Orthorhombic Nb2VC3 from first principles

Nb2VC3 was built from NbC (Fm-3m) by replacing 33.3% of the Nb by V in an ordered pattern.

Quantum ESPRESSO relaxed the cell in PBEsol, with GBRV 1.5 ultrasoft PBEsol pseudopotentials, cutoffs of 40 Ry for the orbitals and 320 Ry for the density, and Gaussian smearing of 0.1 eV. A copy was also relaxed with the machine-learned potential PET-MAD-S 1.6.

Computing times, on virtual CPUs of a shared server
Method | k-points | One run
PBEsol (Quantum ESPRESSO) | 11×11×11 | 2.4 min on 2 CPUs
r2SCAN (GPAW) | 11×11×11 | not given
PET-MAD-S 1.6 | n/a | under 1 s on 1 CPU
One run is the wall time to compute the 6-atom cell from scratch, at fixed geometry with those k-points, plus any analysis of its bands, orbitals and charges, which differs between methods.

The formation energy's elemental references include diamond-cubic C. The plasma energy is the unscreened one, from the bands' slopes on the Fermi surface, which was sampled on a fine grid of its own, and not on the k-mesh. It is not the plasmon's energy, which is shifted by transitions between bands. Among metals that have been measured, Drude fits to optical data mostly come within 10% of such values for simple and noble metals. They are up to about 40% lower for transition metals and their compounds, and lower still for strongly correlated ones. The mean over directions is a root mean square. The product ρλ of resistivity and mean free path follows from the Fermi surface alone, which was sampled on a fine grid of its own, and not on the k-mesh. It assumes one mean free path λ for all electrons, and gives neither ρ nor λ by itself. The smaller it is, the less resistivity a thin film's or wire's surfaces add. As a guide to real films it is rough: among metals that have been measured, fits to resistivity against thickness match it for some, and are larger for most, at times tenfold. The mean over directions is a harmonic one.

Orthorhombic, Immm (No. 71), with a = 3.075 Å, b = 4.366 Å, c = 9.220 Å
C 4j (1/2, 0, 0.160), 2d (0, 1/2, 0)
V 2a (0, 0, 0)
Nb 4i (0, 0, 0.334)

At 0 K, PET-MAD-S 1.6 finds no imaginary vibration in a supercell of 48 atoms. Its PBEsol energy of mixing from NbC and VC in the Fm-3m structure is +55 meV/atom.

Property | Method and value
Formation energy (eV/atom) | PBEsol gives −0.549, PET-MAD-S 1.6 gives −0.625
Volume per atom (Å³) | PBEsol gives 10.32, PET-MAD-S 1.6 gives 10.58
Drude plasma energy (mean over directions), in eV | PBEsol gives 6.26
Resistivity times mean free path, ρλ (mean over directions), in 10⁻¹⁶ Ω m² | PBEsol gives 7.61

It has no band gap in PBEsol, and the states at the Fermi level are mainly V d and Nb d.